RbKAuAs (P21/m)

The starting structure is a calculated one from the Open Quantum Materials Database.

How was it computed?
Structure relaxed by r2SCAN in our DFT code. Also run on that structure: the hybrid HSE06 (VASP). Relaxed separately: PBEsol (our DFT code) and the machine-learned potential MACE-MPA-0.

Computing times, on virtual CPUs of a shared AMD EPYC server
Method | k-points | One run
r2SCAN (our DFT code) | 4×4×4 | 58 s on 1 CPU
PBEsol (our DFT code) | 4×4×4 | 36 s on 1 CPU
MS2 (VASP) | 4×4×4 | not given
DSH (our DFT code) | 2×2×2 | 48 s on 1 CPU
HSE06 (VASP) | 2×2×2 | not given
MACE-MPA-0 | n/a | under 1 s on 1 CPU
One run is the wall time to compute the 8-atom cell from scratch, at fixed geometry with those k-points, plus any analysis of its bands, orbitals and charges, which differs between methods. One run of DSH (our DFT code) leaves out the run for its permittivity.

Where are the atoms?
Monoclinic, P21/m (No. 11), with a = 6.232 Å, b = 6.374 Å, c = 6.564 Å, β = 106.6°
K 2e (0.184, 1/4, 0.499)
As 2e (0.236, 3/4, 0.266)
Rb 2e (0.535, 1/4, 0.169)
Au 2a (0, 0, 0)

What does the calculation predict?
Band gap (eV): r2SCAN gives 1.22, HSE06 gives 1.60, PBEsol gives 0.89
Formation energy (eV/atom): r2SCAN gives −0.616, PBEsol gives −0.468, MACE-MPA-0 gives −0.498
Volume per atom (Å³): r2SCAN gives 31.24, PBEsol gives 30.28, MACE-MPA-0 gives 32.35
Bulk modulus (GPa): PBEsol gives 21, MACE-MPA-0 gives 19
Harmonic-mean electron mass (m_e): r2SCAN gives 0.339, PBEsol gives 0.289
Shear modulus (GPa): PBEsol gives 10, MACE-MPA-0 gives 7
Debye temperature from elasticity (K): PBEsol gives 144, MACE-MPA-0 gives 124
Highest TO phonon at Γ (cm⁻¹): r2SCAN gives 207, PBEsol gives 212, MACE-MPA-0 gives 201

In r2SCAN the gap is direct. The hybrid DSH in our DFT code disagrees on the band gap, giving 2.04 eV.

What is known of its stability?
At 0 K, r2SCAN finds no imaginary vibration at the zone centre.